Relaxed structures: Ta2Au

In Ta2Au, every Ta atom was replaced by V, Mo or W. Each began in the structure of Ta2Au, and the atoms and the lattice relaxed within its symmetry.

Ta2Au (I4/mmm), unstable to distortion according to a learned potential, relaxed in r2SCAN (VASP):
{"group": "I4/mmm", "cell": {"a": 2.822, "c": 13.268}, "sites": [["Au", "2a", 0, 0, 0], ["Ta", "4e", 0, 0, 0.3348]]}

Ta2Au (I4/mmm), unstable to distortion according to a learned potential, relaxed in PBEsol (Quantum ESPRESSO):
{"group": "I4/mmm", "cell": {"a": 2.803, "c": 13.13}, "sites": [["Au", "2a", 0, 0, 0], ["Ta", "4e", 0, 0, 0.3351]]}

V2Au (I4/mmm), unstable to distortion according to a learned potential, relaxed in r2SCAN (VASP):
{"group": "I4/mmm", "cell": {"a": 2.624, "c": 12.76}, "sites": [["Au", "2a", 0, 0, 0], ["V", "4e", 0, 0, 0.3292]]}

V2Au (I4/mmm), unstable to distortion according to a learned potential, relaxed in PBEsol (Quantum ESPRESSO):
{"group": "I4/mmm", "cell": {"a": 2.61, "c": 12.603}, "sites": [["Au", "2a", 0, 0, 0], ["V", "4e", 0, 0, 0.3294]]}

Mo2Au (I4/mmm), unstable to distortion according to a learned potential, relaxed in r2SCAN (VASP):
{"group": "I4/mmm", "cell": {"a": 2.683, "c": 13.464}, "sites": [["Au", "2a", 0, 0, 0], ["Mo", "4e", 0, 0, 0.3337]]}

Mo2Au (I4/mmm), unstable to distortion according to a learned potential, relaxed in PBEsol (Quantum ESPRESSO):
{"group": "I4/mmm", "cell": {"a": 2.666, "c": 13.279}, "sites": [["Au", "2a", 0, 0, 0], ["Mo", "4e", 0, 0, 0.3335]]}

W2Au (I4/mmm), unstable to distortion according to a learned potential, relaxed in r2SCAN (VASP):
{"group": "I4/mmm", "cell": {"a": 2.709, "c": 13.333}, "sites": [["Au", "2a", 0, 0, 0], ["W", "4e", 0, 0, 0.3343]]}

W2Au (I4/mmm), unstable to distortion according to a learned potential, relaxed in PBEsol (Quantum ESPRESSO):
{"group": "I4/mmm", "cell": {"a": 2.698, "c": 13.16}, "sites": [["Au", "2a", 0, 0, 0], ["W", "4e", 0, 0, 0.3344]]}

Mo2Au (I4/mmm), held on the lattice of Ta2Au, relaxed in r2SCAN (VASP):
{"group": "I4/mmm", "cell": {"a": 2.822, "c": 13.265}, "sites": [["Au", "2a", 0, 0, 0], ["Mo", "4e", 0, 0, 0.3346]]}

Mo2Au (I4/mmm), held on the lattice of Ta2Au, relaxed in PBEsol (Quantum ESPRESSO):
{"group": "I4/mmm", "cell": {"a": 2.803, "c": 13.131}, "sites": [["Au", "2a", 0, 0, 0], ["Mo", "4e", 0, 0, 0.3341]]}
